Triclinic InSbTe4 from first principles

InSbTe4 was derived from InSbSe4 (P2/m) by rearranging the In and Sb atoms into a pattern of space group P-1, then replacing Se by Te.

Structure relaxed by PBEsol in our DFT code. Also run on that structure: r2SCAN (VASP). Relaxed separately: the machine-learned potential SevenNet-l3i5.

Computing times, on virtual CPUs of a shared AMD EPYC server
Method | k-points | One run
PBEsol (our DFT code) | 4×5×4 | 2.4 min on 4 CPUs
r2SCAN (VASP) | 4×5×4 | not given
HSE06 (our DFT code) | 2×3×2 | 90 s on 6 CPUs
HSEsol (our DFT code) | 2×3×2 | 1.7 min on 6 CPUs
SevenNet-l3i5 | n/a | under 1 s on 1 CPU
One run is the wall time to compute the 24-atom cell from scratch, at fixed geometry with those k-points, plus any analysis of its bands, orbitals and charges, which differs between methods.

The density of states is a broadened average over interpolated bands, and can be 20% or more from the value at the Fermi level itself.

data_InSbTe4
_symmetry_space_group_name_H-M 'P-1'
_symmetry_Int_Tables_number 2
_cell_length_a 9.299
_cell_length_b 9.379
_cell_length_c 10.24
_cell_angle_alpha 109
_cell_angle_beta 108.86
_cell_angle_gamma 106.4
loop_
_atom_site_label
_atom_site_fract_x
_atom_site_fract_y
_atom_site_fract_z
Te1 0.262 0.6751 0.1253
Te2 0.4902 0.0802 0.3759
Te3 0.7519 0.1692 0.122
Te4 0.0054 0.4294 0.6231
Te5 0.6128 0.6994 0.1247
Te6 0.14 0.0585 0.3735
Te7 0.1207 0.2043 0.127
Te8 0.3739 0.4589 0.6261
In1 0.4366 0.1882 0.1238
In2 0.3136 0.5613 0.3742
Sb1 0.0618 0.3118 0.8738
Sb2 0.8119 0.0655 0.3757

Property | Method and value
Formation energy (eV/atom) | PBEsol gives −0.104, SevenNet-l3i5 gives −0.128
Volume per atom (Å³) | PBEsol gives 30.01, SevenNet-l3i5 gives 32.50
Bulk modulus (GPa) | SevenNet-l3i5 gives 27
Density of states within 0.4 eV of E_F (states/eV per atom) | PBEsol gives 0.58, r2SCAN gives 0.53

It has no band gap in PBEsol, and the states at the Fermi level are mainly Te p.

At 0 K, SevenNet-l3i5 finds no imaginary vibration at the zone centre.